Computed properties of Zr3NbC2N2 (R-3m)

The starting structure is a calculated one, made by putting other elements into a structure from the Materials Project or the Crystallography Open Database and relaxing it with the learned potential PET-OMat.

r2SCAN: meta-GGA DFT (our DFT code), gave the structure
PBEsol: plane-wave DFT (our DFT code), relaxed for itself
MACE-MPA-0: machine-learned potential, relaxed for itself

Computing times, on virtual CPUs of a shared AMD EPYC server
Method | k-points | One run
r2SCAN (our DFT code) | 13×13×13 | 73 s on 2 CPUs
r2SCAN (VASP) | 13×13×13 | not given
PBEsol (our DFT code) | 13×13×13 | 72 s on 1 CPU
r2SCAN+SOC (our DFT code) | 13×13×13 | 80 s on 4 CPUs
HSE06 (our DFT code) | 12×12×12 | 64 s on 16 CPUs
HSE12 (our DFT code) | 12×12×12 | 84 s on 16 CPUs
MACE-MPA-0 | n/a | under 1 s on 1 CPU
One run is the wall time to compute the 8-atom cell from scratch, at fixed geometry with those k-points, plus any analysis of its bands, orbitals and charges, which differs between methods.

The formation energy's elemental references include diamond-cubic C. The density of states is a broadened average over interpolated bands, and can be 20% or more from the value at the Fermi level itself.

The crystal is trigonal (R-3m). Its primitive cell in extended XYZ format, in Å:
8
Lattice="-3.2482 0 0 1.6241 -2.8131 0 1.6241 0.9377 10.5907" pbc="T T T"
C 0 0 4.018
C 0 -1.875 6.573
N -1.624 -0.938 1.305
N 1.624 -0.938 9.285
Zr 0 0 0
Zr 0 0 7.882
Zr 0 -1.875 2.709
Nb 1.624 -0.938 5.295

Formation energy (eV/atom): r2SCAN gives −1.446, PBEsol gives −1.386, MACE-MPA-0 gives −1.260
Volume per atom (Å³): r2SCAN gives 12.10, PBEsol gives 11.82, MACE-MPA-0 gives 12.17
Bulk modulus (GPa): PBEsol gives 272, MACE-MPA-0 gives 274
Density of states at E_F (states/eV per atom): r2SCAN gives 0.31, PBEsol gives 0.31
Shear modulus (GPa): PBEsol gives 184, MACE-MPA-0 gives 157
Debye temperature from elasticity (K): PBEsol gives 724, MACE-MPA-0 gives 674

It has no band gap in r2SCAN, and the states at the Fermi level are mainly Zr d and Nb d. It has none in HSE06 or HSE12 either.

At 0 K, PBEsol finds no imaginary vibration at the zone centre.